Relaxed structures: LaPt2

In LaPt2, every Pt atom was replaced by Mg or Rh. Each began in the structure of LaPt2, and the atoms and the lattice relaxed within its symmetry.

LaRh2 (Fd-3m), held on the lattice of LaPt2, relaxed in PBEsol (our DFT code):
{"group": "Fd-3m", "origin": 2, "cell": {"a": 7.747}, "sites": [["La", "8b", 0.125, 0.125, 0.625], ["Rh", "16c", 0, 0, 0]]}

LaRh2 (Fd-3m), held on the lattice of LaPt2, relaxed in PBE (Quantum ESPRESSO):
{"group": "Fd-3m", "origin": 2, "cell": {"a": 7.857}, "sites": [["La", "8b", 0.125, 0.125, 0.625], ["Rh", "16c", 0, 0, 0]]}

LaRh2 (Fd-3m), held on the lattice of LaPt2, relaxed in r2SCAN (our DFT code):
{"group": "Fd-3m", "origin": 2, "cell": {"a": 7.821}, "sites": [["La", "8b", 0.125, 0.125, 0.625], ["Rh", "16c", 0, 0, 0]]}
